Relaxed structures: In7P4As2Sb

In In7P4As2Sb, one P atom in 12 (site 3 of 4) was replaced by N, Si or S. All runs used one cell of 42 atoms, in which the atoms and the lattice relaxed.

In7P4As2Sb (Cm), relaxed in r2SCAN:
{"group": "Cm", "cell": {"a": 7.41, "b": 4.278, "c": 24.679, "beta": 95.75}, "sites": [["As", "2a", 0.3215, 0.5, 0.4643], ["As", "2a", 0.3943, 0, 0.1827], ["In", "2a", 0.0029, 0, 0.0088], ["In", "2a", 0.0696, 0.5, 0.7089], ["In", "2a", 0.1425, 0, 0.4274], ["In", "2a", 0.2154, 0.5, 0.146], ["In", "2a", 0.2818, 0, 0.8453], ["In", "2a", 0.3572, 0.5, 0.5718], ["In", "2a", 0.4301, 0, 0.2905], ["P", "2a", 0.0348, 0.5, 0.6046], ["P", "2a", 0.1076, 0, 0.323], ["P", "2a", 0.1805, 0.5, 0.0414], ["P", "2a", 0.2473, 0, 0.7417], ["Sb", "2a", 0.4645, 0.5, 0.8936]]}

In7P4As2Sb (Cm), relaxed in PBEsol:
{"group": "Cm", "cell": {"a": 7.374, "b": 4.257, "c": 24.568, "beta": 95.75}, "sites": [["As", "2a", 0.3215, 0.5, 0.4644], ["As", "2a", 0.3943, 0, 0.1827], ["In", "2a", 0.0029, 0, 0.0088], ["In", "2a", 0.0697, 0.5, 0.709], ["In", "2a", 0.1425, 0, 0.4273], ["In", "2a", 0.2153, 0.5, 0.1458], ["In", "2a", 0.2817, 0, 0.8452], ["In", "2a", 0.3573, 0.5, 0.572], ["In", "2a", 0.4301, 0, 0.2906], ["P", "2a", 0.0348, 0.5, 0.6046], ["P", "2a", 0.1076, 0, 0.323], ["P", "2a", 0.1805, 0.5, 0.0413], ["P", "2a", 0.2473, 0, 0.7417], ["Sb", "2a", 0.4645, 0.5, 0.8937]]}

In7P4As2Sb (Cm), relaxed in r2SCAN+D3(BJ):
{"group": "Cm", "cell": {"a": 7.374, "b": 4.258, "c": 24.564, "beta": 95.75}, "sites": [["As", "2a", 0.3215, 0.5, 0.4643], ["As", "2a", 0.3943, 0, 0.1828], ["In", "2a", 0.003, 0, 0.0088], ["In", "2a", 0.0696, 0.5, 0.7089], ["In", "2a", 0.1425, 0, 0.4274], ["In", "2a", 0.2153, 0.5, 0.1459], ["In", "2a", 0.2817, 0, 0.8452], ["In", "2a", 0.3573, 0.5, 0.5719], ["In", "2a", 0.4301, 0, 0.2905], ["P", "2a", 0.0348, 0.5, 0.6045], ["P", "2a", 0.1076, 0, 0.323], ["P", "2a", 0.1805, 0.5, 0.0414], ["P", "2a", 0.2472, 0, 0.7417], ["Sb", "2a", 0.4645, 0.5, 0.8937]]}

In7P4As2Sb (Cm), relaxed in r2SCAN50+SOC:
{"group": "Cm", "cell": {"a": 7.325, "b": 4.229, "c": 24.336, "beta": 95.77}, "sites": [["As", "2a", 0.3215, 0.5, 0.4643], ["As", "2a", 0.3941, 0, 0.1823], ["In", "2a", 0.0022, 0, 0.0078], ["In", "2a", 0.0697, 0.5, 0.7097], ["In", "2a", 0.1425, 0, 0.4275], ["In", "2a", 0.2151, 0.5, 0.1455], ["In", "2a", 0.2827, 0, 0.8465], ["In", "2a", 0.3573, 0.5, 0.5722], ["In", "2a", 0.43, 0, 0.2901], ["P", "2a", 0.0349, 0.5, 0.6048], ["P", "2a", 0.1077, 0, 0.3229], ["P", "2a", 0.18, 0.5, 0.0409], ["P", "2a", 0.2473, 0, 0.7423], ["Sb", "2a", 0.4649, 0.5, 0.8932]]}

N substituting for P (site 3 of 4) in In7P4As2Sb (Cm), 1 in 12, relaxed in r2SCAN:
42
Lattice="-0.0005 -7.3481 -0.0002 -6.3634 -3.6745 0.0002 2.122 -1.2251 -24.3982" pbc="T T T"
In -2.12 -8.572 -24.159
In 0 -4.9 -24.159
In -4.24 -4.9 -24.121
P -4.242 -7.363 -23.323
P -0.01 -7.343 -23.324
P -2.109 -3.667 -23.323
In -4.242 -7.363 -20.758
In -0.011 -7.342 -20.758
In -2.108 -3.668 -20.758
As -4.242 -9.832 -19.828
As -2.149 -6.108 -19.828
As 0.03 -2.433 -19.828
In -4.242 -10.071 -17.183
In -2.357 -5.987 -17.183
In 0.237 -2.313 -17.183
P -2.121 -8.573 -16.54
N -4.242 -4.899 -16.504
P 0 -4.899 -16.54
In -4.242 -4.899 -14.277
In -2.121 -8.573 -14.008
In 0 -4.899 -14.008
As 0.044 -7.374 -13.168
As -4.242 -7.298 -13.169
As -2.165 -3.7 -13.169
In 0.025 -7.363 -10.531
In -4.243 -7.318 -10.532
In -2.147 -3.689 -10.532
P -4.242 -9.778 -9.705
P -2.105 -6.133 -9.705
P -0.017 -2.46 -9.705
In -4.242 -9.791 -7.146
In -2.116 -6.127 -7.146
In -0.005 -2.454 -7.146
P -2.12 -8.572 -6.315
P -4.244 -4.898 -6.332
P 0 -4.901 -6.315
In -2.115 -8.57 -3.771
In -4.248 -4.896 -3.787
In 0 -4.906 -3.771
Sb -4.243 -7.344 -2.583
Sb 0.003 -7.35 -2.556
Sb -2.125 -3.676 -2.583

N substituting for P (site 3 of 4) in In7P4As2Sb (Cm), 1 in 12, relaxed in PBEsol:
42
Lattice="-0.0002 -7.3182 -0.0008 -6.3376 -3.6592 0.0008 2.1173 -1.2224 -24.2738" pbc="T T T"
In -2.108 -8.539 -24.022
In -4.219 -4.882 -23.98
In 0.004 -4.882 -24.022
P -4.221 -7.335 -23.203
P -0.006 -7.315 -23.204
P -2.096 -3.654 -23.203
In -4.221 -7.333 -20.647
In -0.005 -7.315 -20.647
In -2.098 -3.656 -20.647
As -4.221 -9.79 -19.723
As -2.134 -6.086 -19.724
As 0.03 -2.427 -19.723
In -4.222 -10.034 -17.084
In -2.348 -5.962 -17.084
In 0.241 -2.304 -17.084
P -2.11 -8.539 -16.468
P 0.003 -4.881 -16.468
N -4.222 -4.88 -16.419
In -4.223 -4.88 -14.205
In -2.11 -8.539 -13.942
In 0.002 -4.881 -13.942
As -4.223 -7.27 -13.102
As 0.046 -7.345 -13.102
As -2.153 -3.686 -13.102
In -4.224 -7.289 -10.476
In 0.027 -7.334 -10.475
In -2.137 -3.675 -10.476
P -4.223 -9.737 -9.662
P -2.094 -6.11 -9.662
P -0.017 -2.451 -9.662
In -4.223 -9.751 -7.115
In -2.106 -6.102 -7.115
In -0.005 -2.445 -7.115
P -2.109 -8.538 -6.291
P -4.225 -4.879 -6.311
P 0.002 -4.882 -6.291
In -2.105 -8.534 -3.765
In -4.232 -4.875 -3.783
In 0.001 -4.887 -3.765
Sb -4.225 -7.314 -2.56
Sb -2.116 -3.662 -2.56
Sb 0.005 -7.321 -2.531

N substituting for P (site 3 of 4) in In7P4As2Sb (Cm), 1 in 12, relaxed in HSE06:
42
Lattice="0.014 -7.3322 0.0031 -6.3569 -3.654 -0.0031 2.1058 -1.2158 -24.3813" pbc="T T T"
In -2.121 -8.54 -24.142
In -4.248 -4.871 -24.109
In -0.007 -4.88 -24.142
P -4.243 -7.329 -23.309
P -0.011 -7.318 -23.305
P -2.117 -3.646 -23.309
In -4.245 -7.327 -20.744
In -0.012 -7.317 -20.74
In -2.12 -3.646 -20.744
As -4.237 -9.793 -19.813
As -2.151 -6.082 -19.814
As 0.02 -2.421 -19.813
In -4.236 -10.034 -17.168
In -2.36 -5.961 -17.168
In 0.229 -2.301 -17.168
P -2.114 -8.544 -16.531
N -4.244 -4.874 -16.496
P -0.001 -4.883 -16.531
In -4.245 -4.873 -14.272
In -2.116 -8.543 -13.999
In -0.002 -4.882 -13.999
As 0.049 -7.353 -13.157
As -4.237 -7.268 -13.161
As -2.167 -3.682 -13.161
In -4.237 -7.29 -10.525
In 0.031 -7.342 -10.521
In -2.148 -3.672 -10.525
P -4.229 -9.745 -9.697
P -2.099 -6.112 -9.697
P -0.018 -2.451 -9.697
In -4.229 -9.759 -7.14
In -2.111 -6.105 -7.14
In -0.006 -2.444 -7.14
P -2.106 -8.548 -6.311
P -4.237 -4.878 -6.33
P 0.007 -4.888 -6.311
In -2.113 -8.539 -3.771
In -4.253 -4.869 -3.787
In -0.005 -4.887 -3.771
Sb -4.228 -7.321 -2.581
Sb 0.018 -7.334 -2.552
Sb -2.116 -3.664 -2.581

N substituting for P (site 3 of 4) in In7P4As2Sb (Cm), 1 in 12, relaxed in r2SCAN50+SOC:
42
Lattice="0.0004 -7.2662 -0.0021 -6.2929 -3.6328 0.0021 2.1101 -1.2183 -23.9926" pbc="T T T"
In -2.086 -8.482 -23.79
In 0.01 -4.851 -23.79
In -4.183 -4.851 -23.75
P -4.184 -7.285 -22.957
P 0.001 -7.267 -22.958
P -2.075 -3.633 -22.957
In -4.186 -7.286 -20.436
In -0.002 -7.265 -20.437
In -2.076 -3.631 -20.436
As -4.185 -9.729 -19.523
As -2.118 -6.043 -19.524
As 0.041 -2.41 -19.523
In -4.189 -9.965 -16.925
In -2.323 -5.925 -16.926
In 0.243 -2.289 -16.925
P -2.091 -8.484 -16.266
P 0.009 -4.846 -16.266
N -4.184 -4.85 -16.234
In -4.189 -4.848 -14.032
In -2.09 -8.481 -13.761
In 0.008 -4.849 -13.761
As 0.052 -7.296 -12.944
As -4.187 -7.219 -12.945
As -2.134 -3.663 -12.945
In 0.032 -7.285 -10.336
In -4.189 -7.239 -10.336
In -2.118 -3.651 -10.336
P -4.188 -9.674 -9.534
P -2.077 -6.067 -9.534
P -0.009 -2.435 -9.534
In -4.19 -9.684 -6.991
In -2.089 -6.06 -6.991
In -0.001 -2.428 -6.991
P -2.092 -8.478 -6.19
P -4.194 -4.845 -6.204
P 0.004 -4.848 -6.19
In -2.088 -8.475 -3.67
In 0.003 -4.853 -3.67
In -4.199 -4.842 -3.683
Sb -4.194 -7.264 -2.551
Sb -2.099 -3.635 -2.551
Sb 0.005 -7.269 -2.524

Si substituting for P (site 3 of 4) in In7P4As2Sb (Cm), 1 in 12, relaxed in r2SCAN:
42
Lattice="-0.0003 -7.404 0.0015 -6.4119 -3.7023 -0.0015 2.1288 -1.229 -24.6334" pbc="T T T"
In -2.147 -8.634 -24.384
In -4.284 -4.931 -24.402
In -0.009 -4.93 -24.384
P -4.284 -7.393 -23.611
P -0.006 -7.401 -23.609
P -2.151 -3.7 -23.611
In -4.284 -7.384 -21.02
In 0.004 -7.406 -21.018
In -2.159 -3.705 -21.02
As -4.284 -9.847 -20.13
As -2.131 -6.174 -20.129
As -0.026 -2.472 -20.13
In -4.281 -9.876 -17.448
In -2.149 -6.164 -17.446
In 0 -2.461 -17.448
P -2.145 -8.634 -16.69
Si -4.282 -4.932 -16.688
P -0.007 -4.932 -16.69
In -2.141 -8.637 -14.128
In -4.276 -4.936 -14.13
In -0.003 -4.934 -14.128
As -4.278 -7.406 -13.185
As -0.006 -7.401 -13.186
As -2.138 -3.699 -13.185
In -4.277 -7.413 -10.563
In -0.01 -7.398 -10.563
In -2.131 -3.696 -10.563
P -4.278 -9.878 -9.739
P -2.146 -6.165 -9.739
P 0.004 -2.463 -9.739
In -4.278 -9.873 -7.193
In -2.141 -6.168 -7.193
In -0.001 -2.465 -7.193
P -2.141 -8.637 -6.37
P -4.277 -4.935 -6.366
P -0.003 -4.934 -6.37
In -2.139 -8.641 -3.839
In -4.272 -4.938 -3.837
In 0.001 -4.933 -3.839
Sb -4.276 -7.404 -2.605
Sb -0.003 -7.403 -2.614
Sb -2.138 -3.701 -2.605

Si substituting for P (site 3 of 4) in In7P4As2Sb (Cm), 1 in 12, relaxed in PBEsol:
42
Lattice="0.0006 -7.3699 0.0013 -6.3828 -3.6844 -0.0013 2.1202 -1.2241 -24.5276" pbc="T T T"
In -2.135 -8.594 -24.272
In -4.263 -4.908 -24.292
In -0.007 -4.908 -24.272
P -4.262 -7.359 -23.508
P -0.003 -7.368 -23.506
P -2.14 -3.683 -23.508
In 0.007 -7.373 -20.93
In -4.262 -7.349 -20.932
In -2.149 -3.689 -20.932
As -4.262 -9.802 -20.038
As -2.118 -6.147 -20.036
As -0.025 -2.462 -20.038
In -4.261 -9.825 -17.369
In -2.135 -6.137 -17.367
In -0.004 -2.452 -17.369
P -2.134 -8.595 -16.621
Si -4.262 -4.909 -16.622
P -0.006 -4.909 -16.621
In -2.13 -8.597 -14.07
In -4.257 -4.912 -14.07
In -0.003 -4.911 -14.07
As -4.258 -7.37 -13.13
As -0.004 -7.367 -13.131
As -2.128 -3.682 -13.13
In -4.257 -7.378 -10.514
In -0.01 -7.364 -10.514
In -2.121 -3.679 -10.514
P -4.257 -9.833 -9.7
P -2.136 -6.137 -9.7
P 0.004 -2.451 -9.7
In -4.257 -9.827 -7.163
In -2.131 -6.139 -7.163
In 0 -2.454 -7.163
P -2.13 -8.597 -6.35
P -4.257 -4.912 -6.344
P -0.002 -4.911 -6.35
In -2.13 -8.6 -3.831
In -4.252 -4.914 -3.828
In 0 -4.91 -3.831
Sb -4.256 -7.37 -2.587
Sb -0.002 -7.369 -2.597
Sb -2.127 -3.684 -2.587

Si substituting for P (site 3 of 4) in In7P4As2Sb (Cm), 1 in 12, relaxed in HSE06:
42
Lattice="-0.0039 -7.3989 -0.0025 -6.4057 -3.7028 0.0025 2.1481 -1.2402 -24.6441" pbc="T T T"
In -2.127 -8.641 -24.396
In -4.259 -4.942 -24.41
In 0.01 -4.939 -24.396
P -4.26 -7.404 -23.623
P 0.013 -7.409 -23.629
P -2.128 -3.711 -23.623
In -4.258 -7.394 -21.031
In 0.021 -7.413 -21.039
In -2.135 -3.717 -21.031
As -4.26 -9.859 -20.144
As -2.104 -6.186 -20.142
As -0.002 -2.483 -20.144
In -4.279 -9.873 -17.465
In -2.138 -6.167 -17.459
In 0.001 -2.46 -17.465
P -2.132 -8.646 -16.694
Si -4.257 -4.943 -16.685
P 0.012 -4.933 -16.694
In -2.135 -8.636 -14.132
In -4.27 -4.936 -14.128
In 0.002 -4.934 -14.132
As -4.268 -7.407 -13.185
As -0.003 -7.399 -13.187
As -2.128 -3.702 -13.185
In -4.268 -7.413 -10.561
In -0.008 -7.397 -10.564
In -2.123 -3.699 -10.561
P -4.27 -9.877 -9.739
P -2.139 -6.166 -9.738
P 0.009 -2.465 -9.739
In -4.269 -9.873 -7.194
In -2.135 -6.169 -7.194
In 0.006 -2.468 -7.194
P -2.136 -8.636 -6.373
P -4.267 -4.937 -6.363
P 0.001 -4.934 -6.373
In -2.123 -8.645 -3.845
In -4.25 -4.947 -3.836
In 0.016 -4.94 -3.845
Sb -4.275 -7.402 -2.605
Sb -0.006 -7.398 -2.62
Sb -2.136 -3.699 -2.605

S substituting for P (site 3 of 4) in In7P4As2Sb (Cm), 1 in 12, relaxed in r2SCAN:
42
Lattice="0.0099 -7.4458 -0.0031 -6.4532 -3.7143 0.0031 2.172 -1.254 -24.4851" pbc="T T T"
In -2.124 -8.694 -24.288
In -4.281 -4.968 -24.275
In 0.024 -4.974 -24.288
P -4.275 -7.455 -23.495
P 0.029 -7.457 -23.499
P -2.124 -3.731 -23.495
In -4.277 -7.465 -20.941
In 0.015 -7.449 -20.945
In -2.117 -3.724 -20.941
As -4.271 -9.952 -20.031
As -2.138 -6.206 -20.031
As 0.04 -2.485 -20.031
In -4.29 -9.85 -17.408
In -2.078 -6.24 -17.405
In -0.058 -2.52 -17.408
P -2.133 -8.691 -16.553
S -4.292 -4.962 -16.571
P 0.017 -4.967 -16.553
In -2.136 -8.687 -13.986
In 0.012 -4.967 -13.986
In -4.295 -4.961 -13.928
As -4.287 -7.451 -13.11
As 0.012 -7.447 -13.112
As -2.134 -3.722 -13.11
In -4.293 -7.438 -10.439
In 0.015 -7.449 -10.441
In -2.149 -3.723 -10.439
P -4.287 -9.922 -9.686
P -2.138 -6.206 -9.685
P 0.006 -2.487 -9.686
In -4.287 -9.924 -7.108
In -2.139 -6.205 -7.108
In 0.007 -2.485 -7.108
P -2.133 -8.688 -6.328
P -4.292 -4.962 -6.328
P 0.014 -4.969 -6.328
In -2.134 -8.686 -3.777
In -4.295 -4.96 -3.777
In 0.012 -4.969 -3.777
Sb 0.02 -7.451 -2.62
Sb -4.287 -7.445 -2.624
Sb -2.139 -3.725 -2.624

S substituting for P (site 3 of 4) in In7P4As2Sb (Cm), 1 in 12, relaxed in PBEsol:
42
Lattice="0.0095 -7.4092 -0.0034 -6.4214 -3.6964 0.0034 2.1631 -1.2489 -24.3718" pbc="T T T"
In -2.113 -8.652 -24.174
In -4.259 -4.945 -24.16
In 0.024 -4.95 -24.174
P -4.253 -7.42 -23.392
P 0.029 -7.42 -23.396
P -2.113 -3.713 -23.392
In 0.014 -7.412 -20.853
In -4.255 -7.432 -20.848
In -2.104 -3.705 -20.848
As -4.249 -9.906 -19.942
As -2.128 -6.175 -19.942
As 0.043 -2.472 -19.942
In -4.267 -9.807 -17.327
In -2.069 -6.209 -17.324
In -0.052 -2.507 -17.327
P -2.121 -8.649 -16.476
S -4.268 -4.939 -16.497
P 0.018 -4.944 -16.476
In -2.123 -8.646 -13.922
In -4.271 -4.938 -13.871
In 0.014 -4.944 -13.922
As -4.264 -7.416 -13.044
As 0.014 -7.412 -13.047
As -2.121 -3.705 -13.044
In -4.271 -7.401 -10.385
In 0.017 -7.413 -10.388
In -2.138 -3.706 -10.385
P -4.265 -9.874 -9.638
P -2.125 -6.177 -9.638
P 0.007 -2.475 -9.638
In -4.266 -9.875 -7.072
In -2.129 -6.175 -7.072
In 0.007 -2.473 -7.072
P -2.123 -8.646 -6.3
P -4.27 -4.938 -6.3
P 0.014 -4.945 -6.3
In -2.124 -8.643 -3.762
In -4.275 -4.936 -3.763
In 0.011 -4.944 -3.762
Sb -4.266 -7.408 -2.609
Sb 0.019 -7.415 -2.605
Sb -2.129 -3.707 -2.609

S substituting for P (site 3 of 4) in In7P4As2Sb (Cm), 1 in 12, relaxed in r2SCAN+D3(BJ):
42
Lattice="0.0103 -7.41 -0.003 -6.4224 -3.6961 0.003 2.1615 -1.248 -24.3619" pbc="T T T"
In -2.113 -8.652 -24.164
In 0.024 -4.95 -24.164
In -4.261 -4.944 -24.15
P -4.254 -7.419 -23.377
P 0.029 -7.421 -23.382
P -2.114 -3.712 -23.377
In -4.255 -7.43 -20.834
In 0.015 -7.413 -20.839
In -2.105 -3.706 -20.834
As -4.25 -9.906 -19.929
As -2.127 -6.176 -19.928
As 0.042 -2.473 -19.929
In -4.271 -9.804 -17.318
In -2.071 -6.208 -17.314
In -0.057 -2.506 -17.318
P -2.124 -8.649 -16.471
S -4.272 -4.937 -16.489
P 0.016 -4.942 -16.471
In -2.125 -8.645 -13.916
In -4.274 -4.936 -13.86
In 0.012 -4.943 -13.916
As -4.266 -7.414 -13.044
As 0.013 -7.411 -13.046
As -2.124 -3.704 -13.044
In -4.273 -7.401 -10.386
In 0.015 -7.413 -10.388
In -2.139 -3.705 -10.386
P -4.266 -9.874 -9.639
P -2.127 -6.176 -9.639
P 0.006 -2.475 -9.639
In -4.267 -9.876 -7.073
In -2.129 -6.175 -7.073
In 0.007 -2.473 -7.073
P -2.122 -8.646 -6.3
P -4.271 -4.938 -6.3
P 0.015 -4.945 -6.3
In -2.123 -8.644 -3.76
In -4.274 -4.936 -3.76
In 0.013 -4.945 -3.76
Sb -4.265 -7.409 -2.608
Sb 0.02 -7.416 -2.603
Sb -2.129 -3.708 -2.608

S substituting for P (site 3 of 4) in In7P4As2Sb (Cm), 1 in 12, relaxed in HSE06:
42
Lattice="0.0004 -7.4469 0.0001 -6.4494 -3.7231 -0.0001 2.1498 -1.2412 -24.4695" pbc="T T T"
In -2.149 -8.688 -24.277
In -4.299 -4.965 -24.269
In 0.001 -4.965 -24.277
P -4.299 -7.45 -23.484
P -0.001 -7.446 -23.484
P -2.147 -3.722 -23.484
In -4.299 -7.461 -20.932
In -0.011 -7.44 -20.932
In -2.137 -3.717 -20.932
As -4.299 -9.946 -20.02
As -2.164 -6.197 -20.021
As 0.015 -2.474 -20.02
In -4.3 -9.856 -17.394
In -2.088 -6.241 -17.394
In -0.063 -2.518 -17.394
S -4.3 -4.964 -16.562
P -2.15 -8.687 -16.544
P -0.001 -4.964 -16.544
In -2.151 -8.687 -13.978
In -0.001 -4.964 -13.978
In -4.301 -4.964 -13.921
As -4.3 -7.453 -13.102
As -0.007 -7.443 -13.101
As -2.145 -3.719 -13.102
In -4.3 -7.443 -10.429
In 0.002 -7.448 -10.429
In -2.153 -3.724 -10.429
P -4.3 -9.927 -9.675
P -2.148 -6.206 -9.675
P -0.002 -2.483 -9.675
In -4.299 -9.928 -7.1
In -2.149 -6.206 -7.1
In 0 -2.483 -7.1
P -2.149 -8.688 -6.32
P -4.3 -4.964 -6.322
P 0.001 -4.965 -6.32
In -2.147 -8.688 -3.772
In -4.3 -4.964 -3.774
In 0.001 -4.966 -3.772
Sb -4.298 -7.447 -2.626
Sb 0.002 -7.448 -2.621
Sb -2.149 -3.724 -2.626
